NaTlSSe (I212121)

This crystal was modelled from LiTlSSe (I212121) by replacing Li by Na.

How was it computed?
The geometry is from r2SCAN (our DFT code, 500 eV cutoff) under symmetry constraints. Single-point runs followed with G0W0@HSE06 (VASP).

Computing times, on virtual CPUs of a shared Intel Xeon server
Method | k-points | One run
r2SCAN (our DFT code) | 6×6×6 | 3.2 min on 2 CPUs
TASK (GPAW) | 6×6×6 | not given
r2SCAN+D3(BJ)-ATM+SOC (our DFT code) | 6×6×6 | 5.9 min on 2 CPUs
HSE06 (our DFT code) | 3×3×3 | 2.3 min on 1 CPU
HISS+SOC (our DFT code) | 3×3×3 | 5.8 min on 4 CPUs
G0W0@HSE06 (VASP) | 3×3×3 | not given
evGW@r2SCAN (VASP) | 3×3×3 | not given
One run is the wall time to compute the 8-atom cell from scratch, at fixed geometry with those k-points, plus any analysis of its bands, orbitals and charges, which differs between methods.

The cell's proportions changed by 24% as it relaxed. The G0W0@HSE06 gap is rough, as its basis and k-mesh aren't fully converged. Spin-orbit coupling is left out of the properties listed below, though the crystal holds Tl. The formation energy's elemental references include the S8 molecule.

Where are the atoms?
The crystal is orthorhombic (I212121). Its primitive cell in JSON:
{"lattice_angstrom": [[-3.2783, 3.3462, 5.4368], [3.2783, -3.3462, 5.4368], [3.2783, 3.3462, -5.4368]], "species": ["Na", "Na", "S", "S", "Se", "Se", "Tl", "Tl"], "fractional": [[0.8568, 0.1068, 0.75], [0.6432, 0.3932, 0.25], [0.0356, 0.25, 0.2856], [0.4644, 0.75, 0.2144], [0.75, 0.5168, 0.7668], [0.25, 0.9832, 0.7332], [0.3732, 0.6232, 0.75], [0.1268, 0.8768, 0.25]]}

What is known of its stability?
At 0 K, r2SCAN finds no imaginary vibration at the zone centre.

What does the calculation predict?
Property | r2SCAN | G0W0@HSE06
Band gap (eV) | 1.26 | 2.28
Formation energy (eV/atom) | −0.696 | n/a
Volume per atom (Å³) | 29.82 | n/a
Harmonic-mean electron mass (m_e) | 0.261 | n/a

In r2SCAN the gap is direct; the valence edge is mainly S p and Se p. evGW@r2SCAN tends to overestimate gaps. The self-consistent evGW@r2SCAN in the program VASP gives a band gap of 2.31 eV. TASK in the program GPAW disagrees on the harmonic-mean electron mass, giving 0.498 m_e. Local-orbital BLYP in the program SIESTA disagrees on the volume per atom, giving 33.54 Å³.